Crystal record: LaAgSe2 (P2/m)

This crystal was modelled from YAgS2 (P2/m) by replacing S by Se, then replacing Y by La.

Method
Structure relaxed by r2SCAN in our DFT code. Also run on that structure: the hybrid HSE06 (VASP). Relaxed separately: PBEsol (our DFT code) and the machine-learned potential PET-OMat-S.

Computing times, on virtual CPUs of a shared AMD EPYC server
Method | k-points | One run
r2SCAN (our DFT code) | 5×9×5 | 1.8 min on 1 CPU
r2SCAN (VASP) | 5×9×5 | not given
PBEsol (our DFT code) | 5×9×5 | 61 s on 1 CPU
LAK (VASP) | 5×9×5 | not given
TASK (VASP) | 5×9×5 | not given
HSE06 (VASP) | 3×5×3 | not given
PET-OMat-S | n/a | under 1 s on 1 CPU
One run is the wall time to compute the 8-atom cell from scratch, at fixed geometry with those k-points, plus any analysis of its bands, orbitals and charges, which differs between methods.

Structure
data_LaAgSe2
_symmetry_space_group_name_H-M 'P2/m'
_symmetry_Int_Tables_number 10
_cell_length_a 6.862
_cell_length_b 4.411
_cell_length_c 7.649
_cell_angle_alpha 90
_cell_angle_beta 90.04
_cell_angle_gamma 90
loop_
_atom_site_label
_atom_site_fract_x
_atom_site_fract_y
_atom_site_fract_z
Se1 0.234 0 0.3337
Se2 0.7622 0.5 0.1659
La1 0 0 0
La2 0 0.5 0.5
Ag1 0.6218 0 0.3276

Stability
At 0 K, PBEsol finds no imaginary vibration at the zone centre.

Properties
Property | r2SCAN | HSE06 | PBEsol | PET-OMat-S
Band gap (eV) | 2.24 | 2.63 | 1.64 | n/a
Formation energy (eV/atom) | −1.488 | n/a | −1.252 | −1.298
Volume per atom (Å³) | 28.94 | n/a | 27.51 | 29.20
Bulk modulus (GPa) | n/a | n/a | 48 | 41
Harmonic-mean electron mass (m_e) | 0.731 | n/a | 0.514 | n/a
Harmonic-mean hole mass (m_e) | 0.50 | n/a | 0.45 | n/a
Shear modulus (GPa) | n/a | n/a | 17 | 17
Debye temperature from elasticity (K) | n/a | n/a | 182 | 184
Highest TO phonon at Γ (cm⁻¹) | n/a | n/a | 180 | 170

In r2SCAN the gap is indirect; the valence edge is mainly Se p; the conduction edge is mainly La d. LDA in the program VASP disagrees on the harmonic-mean electron mass, giving 0.280 m_e. TASK in the program VASP disagrees on the harmonic-mean hole mass, giving 0.71 m_e.